Relaxed structures: Sr3Pd2Sn3

Films of Sr3Pd2Sn3 with (010) faces were cut to different thicknesses. Each has the bulk's composition, and bare surfaces. Indices refer to the conventional cell of the ordered crystal (C2/m). The in-plane lattice was held at the bulk's, and all atoms relaxed.

Sr3Pd2Sn3 (C2/m), relaxed in r2SCAN:
{"group": "C2/m", "cell": {"a": 17.495, "b": 4.7, "c": 5.597, "beta": 100.69}, "sites": [["Pd", "4i", 0.2171, 0, 0.0946], ["Sn", "2d", 0, 0.5, 0.5], ["Sn", "4i", 0.1439, 0.5, 0.0675], ["Sr", "2a", 0, 0, 0], ["Sr", "4i", 0.1551, 0, 0.5729]]}

The (010) surface of Sr3Pd2Sn3 (C2/m), 4.7 Å film, relaxed in PBEsol:
16
Lattice="17.0966 0.0002 0 -0.7688 5.4665 0 0 0 15.331" pbc="T T F"
Sr 8.164 2.733 6.031
Sr 11.581 0.56 6.246
Sr 4.747 4.907 6.246
Pd 4.431 2.069 6.504
Pd 11.896 3.398 6.504
Sn 2.114 0.666 6.748
Sn 14.214 4.801 6.748
Sn -0.384 2.733 7.525
Sn 8.548 0 7.806
Sn 6.05 2.067 8.583
Sn 10.278 3.399 8.583
Pd 3.732 0.665 8.828
Pd 12.595 4.802 8.828
Sr 13.68 2.174 9.085
Sr 2.648 3.293 9.085
Sr 0 0 9.3

The (010) surface of Sr3Pd2Sn3 (C2/m), 4.7 Å film, relaxed in r2SCAN:
16
Lattice="17.3518 0.0344 0 -0.7693 5.5443 0 0 0 15.331" pbc="T T F"
Sr 8.291 2.789 5.998
Sr 11.744 0.588 6.246
Sr 4.839 4.99 6.246
Pd 4.473 2.104 6.482
Pd 12.11 3.475 6.482
Sn 2.177 0.66 6.793
Sn 14.406 4.919 6.793
Sn -0.385 2.772 7.584
Sn 8.676 0.017 7.747
Sn 6.114 2.13 8.538
Sn 10.468 3.449 8.538
Pd 3.819 0.685 8.849
Pd 12.764 4.894 8.849
Sr 13.899 2.235 9.085
Sr 2.683 3.343 9.085
Sr 0 0 9.334

The (010) surface of Sr3Pd2Sn3 (C2/m), 7.0 Å film, relaxed in PBEsol:
24
Lattice="17.0966 0.0002 0 -0.7688 5.4665 0 0 0 17.6621" pbc="T T F"
Sn 2.201 0.628 6.428
Sn 14.127 4.839 6.428
Sr 11.434 0.457 6.569
Pd 4.413 2.123 6.633
Sr 8.164 2.733 6.619
Pd 11.915 3.344 6.633
Sr 4.894 5.009 6.569
Sn -0.384 2.733 6.75
Sr 0 0 8.831
Sn 8.548 0 8.831
Pd 3.517 0.653 8.831
Sr 14.097 2.196 8.831
Sn 5.816 2.319 8.831
Sn 10.511 3.148 8.831
Sr 2.231 3.271 8.831
Pd 12.811 4.814 8.831
Sn -0.384 2.733 10.912
Pd 4.413 2.123 11.029
Sr 8.164 2.733 11.043
Pd 11.915 3.344 11.029
Sr 11.434 0.457 11.093
Sr 4.894 5.009 11.093
Sn 2.201 0.628 11.234
Sn 14.127 4.839 11.234

The (010) surface of Sr3Pd2Sn3 (C2/m), 7.0 Å film, relaxed in r2SCAN:
24
Lattice="17.3518 0.0344 0 -0.7693 5.5443 0 0 0 17.6621" pbc="T T F"
Sn 2.242 0.655 6.413
Sn 14.34 4.924 6.413
Sr 11.62 0.482 6.558
Pd 4.453 2.165 6.618
Pd 12.13 3.414 6.618
Sr 4.962 5.097 6.558
Sn -0.385 2.772 6.699
Sr 8.291 2.789 6.696
Sr 0 0 8.831
Sn 8.676 0.017 8.831
Pd 3.534 0.673 8.831
Sr 14.349 2.25 8.831
Sn 5.828 2.351 8.831
Sn 10.755 3.228 8.831
Sr 2.234 3.329 8.831
Pd 13.048 4.905 8.831
Pd 4.453 2.165 11.044
Sn -0.385 2.772 10.963
Sr 8.291 2.789 10.966
Pd 12.13 3.414 11.044
Sr 11.62 0.482 11.104
Sr 4.962 5.097 11.104
Sn 2.242 0.655 11.249
Sn 14.34 4.924 11.249

The (010) surface of Sr3Pd2Sn3 (C2/m), 9.3 Å film, relaxed in PBEsol:
32
Lattice="17.0966 0.0002 0 -0.7688 5.4665 0 0 0 19.9931" pbc="T T F"
Sr 8.164 2.733 6.234
Sr 12.174 0.452 6.43
Sr 4.154 5.014 6.43
Pd 3.19 2.103 6.751
Sn -0.384 2.733 6.834
Pd 13.138 3.363 6.751
Sn 1.518 0.101 7.09
Sn 14.809 5.366 7.09
Sn 8.548 0 7.871
Sn 5.346 2.34 8.225
Sn 10.982 3.127 8.225
Pd 3.315 0.542 9.108
Pd 13.012 4.925 9.108
Sr 14.305 2.355 9.464
Sr 2.023 3.112 9.464
Sr 8.164 2.733 9.883
Sr 0 0 10.11
Sr 10.956 0.379 10.529
Sr 5.372 5.088 10.529
Pd 4.848 2.192 10.885
Pd 11.479 3.275 10.885
Sn 2.818 0.394 11.768
Sn 13.51 5.073 11.768
Sn -0.384 2.733 12.122
Sn 6.646 2.633 12.904
Sn 9.682 2.834 12.904
Sn 8.548 0 13.159
Pd 4.974 0.63 13.242
Pd 11.354 4.837 13.242
Sr 13.087 2.281 13.563
Sr 3.241 3.186 13.563
Sr 0 0 13.759

The (010) surface of Sr3Pd2Sn3 (C2/m), 11.7 Å film, relaxed in PBEsol:
40
Lattice="17.0966 0.0002 0 -0.7688 5.4665 0 0 0 22.3242" pbc="T T F"
Sn 2.173 0.676 6.476
Sn 14.155 4.791 6.476
Sr 11.491 0.461 6.56
Pd 4.412 2.126 6.605
Sr 8.164 2.733 6.573
Pd 11.916 3.341 6.605
Sr 4.837 5.006 6.56
Sn -0.384 2.733 6.776
Sn 8.548 0 8.656
Sn 5.812 2.361 8.797
Sn 10.515 3.106 8.797
Sr 0 0 8.91
Pd 3.576 0.72 8.85
Pd 12.752 4.746 8.85
Sr 14.075 2.185 8.96
Sr 2.253 3.281 8.96
Sr 11.1 0.396 11.162
Sn 2.357 0.488 11.162
Pd 4.591 2.137 11.162
Sn -0.384 2.733 11.162
Sr 8.164 2.733 11.162
Pd 11.737 3.33 11.162
Sn 13.971 4.979 11.162
Sr 5.227 5.071 11.162
Sr 0 0 13.415
Sr 14.075 2.185 13.365
Sr 2.253 3.281 13.365
Pd 3.576 0.72 13.474
Sn 5.812 2.361 13.527
Sn 10.515 3.106 13.527
Pd 12.752 4.746 13.474
Sn 8.548 0 13.668
Sn -0.384 2.733 15.548
Pd 4.412 2.126 15.72
Pd 11.916 3.341 15.72
Sr 11.491 0.461 15.764
Sn 2.173 0.676 15.848
Sr 8.164 2.733 15.751
Sn 14.155 4.791 15.848
Sr 4.837 5.006 15.764

The (010) surface of Sr3Pd2Sn3 (C2/m), 11.7 Å film, relaxed in r2SCAN:
40
Lattice="17.3518 0.0344 0 -0.7693 5.5443 0 0 0 22.3242" pbc="T T F"
Sn 2.223 0.756 6.415
Sn 14.36 4.823 6.415
Sr 11.688 0.474 6.531
Sr 4.894 5.105 6.531
Pd 4.479 2.187 6.565
Sr 8.291 2.789 6.625
Pd 12.103 3.391 6.565
Sn -0.385 2.772 6.751
Sn 8.676 0.017 8.645
Pd 3.585 0.766 8.819
Sn 5.834 2.411 8.783
Sn 10.748 3.167 8.783
Pd 12.998 4.813 8.819
Sr 0 0 8.867
Sr 14.32 2.223 8.949
Sr 2.263 3.356 8.949
Sr 11.272 0.408 11.162
Sn 2.407 0.521 11.162
Pd 4.641 2.188 11.162
Sn -0.385 2.772 11.162
Sr 8.291 2.789 11.162
Pd 11.941 3.39 11.162
Sn 14.176 5.057 11.162
Sr 5.31 5.171 11.162
Sr 14.32 2.223 13.376
Sr 2.263 3.356 13.376
Sr 0 0 13.457
Pd 3.585 0.766 13.505
Sn 5.834 2.411 13.541
Sn 10.748 3.167 13.541
Pd 12.998 4.813 13.505
Sn 8.676 0.017 13.68
Sn -0.385 2.772 15.573
Sr 8.291 2.789 15.699
Sr 11.688 0.474 15.793
Pd 4.479 2.187 15.759
Pd 12.103 3.391 15.759
Sr 4.894 5.105 15.793
Sn 2.223 0.756 15.909
Sn 14.36 4.823 15.909
